InNa3O2 (Pmmm)

InNa3O2 was built from InCu3O2 (Pmma; itself made from Cu2O by substitution) by replacing Cu by Na.

Method
VASP relaxed the cell in PBE, with PBE PAW potentials (O, Na_pv, In_d), a 520 eV cutoff, Gaussian smearing of 0.1 eV. A copy was also relaxed with the machine-learned potential MACE-MPA-0.

Computing times, on virtual CPUs of a shared server
Method | k-points | One run
PBE (VASP) | 4×5×6 | 2.5 min on 2 CPUs
MACE-MPA-0 | n/a | under 1 s on 1 CPU
One run is the wall time to compute the 12-atom cell from scratch, at fixed geometry with those k-points, plus any analysis of its bands, orbitals and charges, which differs between methods.

An atom moved by 1.3 Å as the cell relaxed, so its bonds may not be those that it was built with. The cell's proportions changed by 72% as it relaxed. The density of states is a broadened average over interpolated bands, and can be 20% or more from the value at the Fermi level itself.

Structure
{"space_group": "Pmmm (No. 47)", "abc_angstrom": [3.449, 4.47, 6.998], "angles": [90, 90, 90], "sites": [["O", "1h", 0.5, 0.5, 0.5], ["O", "1f", 0.5, 0.5, 0], ["Na", "1d", 0.5, 0, 0.5], ["Na", "2r", 0, 0.5, 0.2627], ["In", "1b", 0.5, 0, 0]]}

Stability
At 0 K, MACE-MPA-0 finds it unstable, with imaginary vibration at the zone centre (down to 26i cm⁻¹).

Properties
Formation energy (eV/atom): PBE gives −0.934, MACE-MPA-0 gives −1.044
Volume per atom (Å³): PBE gives 17.98, MACE-MPA-0 gives 17.81
Bulk modulus (GPa): MACE-MPA-0 gives 35
Density of states within 0.4 eV of E_F (states/eV per atom): PBE gives 0.26

It has no band gap in PBE, and the states at the Fermi level are mainly O p and In p.